Ba2SrTi3O9 (Amm2)

The starting structure is that of BaTiO3 (Amm2), with 1/3 of the Ba replaced by Sr in one ordered arrangement.

The geometry is from PBEsol (VASP, 520 eV cutoff) under symmetry constraints. Single-point runs followed with r2SCAN (Quantum ESPRESSO). Values from the machine-learned potential MACE-MPA-0 follow a separate relaxation.

Computing times, on virtual CPUs of a shared server
Method | k-points | One run
PBEsol (VASP) | 7×5×5 | not given
r2SCAN (Quantum ESPRESSO) | 7×5×5 | 8.9 min on 16 CPUs
MACE-MPA-0 | n/a | under 1 s on 1 CPU
One run is the wall time to compute the 15-atom cell from scratch, at fixed geometry with those k-points, plus any analysis of its bands, orbitals and charges, which differs between methods.

Property | Method and value
Band gap (eV) | PBEsol gives 1.99, r2SCAN gives 2.57
Formation energy (eV/atom) | PBEsol gives −3.238, MACE-MPA-0 gives −3.249
Volume per atom (Å³) | PBEsol gives 12.49, MACE-MPA-0 gives 13.08
Harmonic-mean electron mass (m_e) | PBEsol gives 0.644
Harmonic-mean hole mass (m_e) | PBEsol gives 1.14

In PBEsol the gap is indirect; the valence edge is mainly O p; the conduction edge is mainly Ti d. Local-orbital PBE in the program CP2K disagrees on the harmonic-mean electron mass, giving 0.816 m_e.

A sample of this composition has been made, with a cell that fits P4mm (Berenov et al., 2016).

At 0 K, MACE-MPA-0 finds it unstable, with imaginary vibration at the zone centre (down to 96i cm⁻¹).

The crystal is orthorhombic (Amm2). Its primitive cell in extended XYZ format, in Å:
15
Lattice="-3.9401 0 0 0 2.8128 -8.452 0 -2.8128 -8.452" pbc="T T T"
O -1.97 -1.43 -4.301
O -1.97 1.43 -4.301
O 0 0 -14.211
O -1.97 -1.437 -9.897
O -1.97 1.437 -9.897
O 0 0 -2.834
O -1.97 1.416 -7.146
O -1.97 -1.416 -7.146
O 0 0 -8.508
Ti -1.97 0 -14.042
Ti -1.97 0 -2.707
Ti -1.97 0 -8.386
Sr 0 0 -16.856
Ba 0 0 -5.627
Ba 0 0 -11.262